Relaxed structures: Sc2Ge2O5

In Sc2Ge2O5, every O atom was replaced by S or Se. Each began in the structure of Sc2Ge2O5, and the atoms and the lattice relaxed within its symmetry.

Sc2Ge2O5 (P-3m1), unstable to distortion according to a learned potential, relaxed in vdW-DF-C09 (SIESTA):
{"group": "P-3m1", "cell": {"a": 3.243, "c": 12.689}, "sites": [["Ge", "2d", "1/3", "2/3", 0.8874], ["O", "1a", 0, 0, 0], ["O", "2d", "1/3", "2/3", 0.2278], ["O", "2d", "1/3", "2/3", 0.6065], ["Sc", "2c", 0, 0, 0.3365]]}

Sc2Ge2S5 (P-3m1), relaxed in rev-vdW-DF2 (VASP):
{"group": "P-3m1", "cell": {"a": 3.762, "c": 15.182}, "sites": [["Ge", "2d", "1/3", "2/3", 0.896], ["S", "1a", 0, 0, 0], ["S", "2d", "1/3", "2/3", 0.2101], ["S", "2d", "1/3", "2/3", 0.5997], ["Sc", "2c", 0, 0, 0.3215]]}

Sc2Ge2S5 (P-3m1), relaxed in r2SCAN+rVV10 (VASP):
{"group": "P-3m1", "cell": {"a": 3.762, "c": 15.182}, "sites": [["Ge", "2d", "1/3", "2/3", 0.8972], ["S", "1a", 0, 0, 0], ["S", "2d", "1/3", "2/3", 0.2077], ["S", "2d", "1/3", "2/3", 0.6016], ["Sc", "2c", 0, 0, 0.3199]]}

Sc2Ge2S5 (P-3m1), relaxed in vdW-DF-C09 (SIESTA):
{"group": "P-3m1", "cell": {"a": 3.751, "c": 15.106}, "sites": [["Ge", "2d", "1/3", "2/3", 0.8949], ["S", "1a", 0, 0, 0], ["S", "2d", "1/3", "2/3", 0.2122], ["S", "2d", "1/3", "2/3", 0.5973], ["Sc", "2c", 0, 0, 0.3233]]}

Sc2Ge2Se5 (P-3m1), relaxed in rev-vdW-DF2 (VASP):
{"group": "P-3m1", "cell": {"a": 3.916, "c": 15.921}, "sites": [["Ge", "2d", "1/3", "2/3", 0.8967], ["Sc", "2c", 0, 0, 0.3201], ["Se", "1a", 0, 0, 0], ["Se", "2d", "1/3", "2/3", 0.2089], ["Se", "2d", "1/3", "2/3", 0.5972]]}

Sc2Ge2Se5 (P-3m1), relaxed in vdW-DF-C09 (SIESTA):
{"group": "P-3m1", "cell": {"a": 3.916, "c": 15.905}, "sites": [["Ge", "2d", "1/3", "2/3", 0.8956], ["Sc", "2c", 0, 0, 0.3218], ["Se", "1a", 0, 0, 0], ["Se", "2d", "1/3", "2/3", 0.211], ["Se", "2d", "1/3", "2/3", 0.5962]]}
